Crystal record: HgMn2Zn2STe4 (P1)

HgMn2Zn2STe4 was derived from HgZn4STe4 (I-4; itself made from ZnTe by substitution) by replacing 50% of the Zn by Cd in an ordered pattern, then rearranging the Cd and Zn atoms into a pattern of space group P1, then replacing Cd by Mn.

VASP relaxed the cell in r2SCAN, with PBE PAW potentials (S, Mn_pv, Zn, Te, Hg), a 500 eV cutoff, Gaussian smearing of 0.02 eV. That geometry also served for the hybrid HSE06 (VASP).

Computing times, on virtual CPUs of a shared AMD EPYC server
Method | k-points | One run
r2SCAN (VASP) | 3×3×2 | not given
r2SCAN (GPAW) | 3×3×2 | 1.9 h on 8 CPUs
LAK (VASP) | 3×3×2 | not given
HSE06 (VASP) | 2×2×1 | not given
B1WC (VASP) | 2×2×1 | not given
One run is the wall time to compute the 20-atom cell from scratch, at fixed geometry with those k-points, plus any analysis of its bands, orbitals and charges, which differs between methods.

Spin-orbit coupling is left out of the properties listed below, though the crystal holds Hg and Te. The formation energy's elemental references include antiferromagnetic fcc Mn and the S8 molecule. The spins were started parallel, and another order may lie lower.

The crystal is triclinic (P1). Its primitive cell in POSCAR format:
HgMn2Zn2STe4
1.0
-4.8635 4.8582 3.0767
-4.8497 -4.8501 -3.0678
4.8521 -4.8521 9.203
S Mn Zn Te Hg
2 4 4 8 2
Direct
0.4863 0.9997 0.4982
0.0152 0.0012 0.0027
0.8916 0.2711 0.9802
0.8291 0.0852 0.5636
0.8852 0.9092 0.1578
0.8911 0.7284 0.7953
0.3827 0.2768 0.4761
0.3492 0.0943 0.0698
0.382 0.9085 0.6584
0.3819 0.7266 0.2976
0.9793 0.3917 0.7958
0.4749 0.3961 0.297
0.5042 0.1764 0.8991
0.0102 0.1816 0.4022
0.5031 0.8221 0.1174
0.0125 0.8194 0.6099
0.0134 0.6072 0.1937
0.5079 0.6062 0.6856
0.3791 0.5031 0.8754
0.8711 0.4952 0.3744

Property | r2SCAN | HSE06
Band gap (eV) | 0.79 | 1.40
Formation energy (eV/atom) | −0.557 | n/a
Spin moment per atom (μB) | 1.00 | 1.00
Volume per atom (Å³) | 28.94 | n/a

In r2SCAN the valence edge is mainly Te p and Mn d; the conduction edge is mainly Zn s and Te s. PBEsol in the program VASP disagrees on the formation energy, giving −0.216 eV/atom. Local-orbital PBEsol in the program GPAW disagrees on the band gap, giving 0.20 eV.

At 0 K, the machine-learned potential SevenNet-0 finds no imaginary vibration in a supercell of 80 atoms.